Relaxed structures: ZnSnP2

In ZnSnP2, a fraction x of the Sn atoms was replaced by Ge. Every composition used one cell of 8 atoms with 2 of these sites, and the atoms and the lattice relaxed.

Zn2SnGeP4 (I-4), relaxed in LDA (SIESTA):
{"group": "I-4", "cell": {"a": 5.496, "c": 10.971}, "sites": [["Ge", "2d", 0, 0.5, 0.75], ["P", "8g", 0.2356, 0.7637, 0.8696], ["Sn", "2b", 0, 0, 0.5], ["Zn", "2a", 0, 0, 0], ["Zn", "2c", 0, 0.5, 0.25]]}
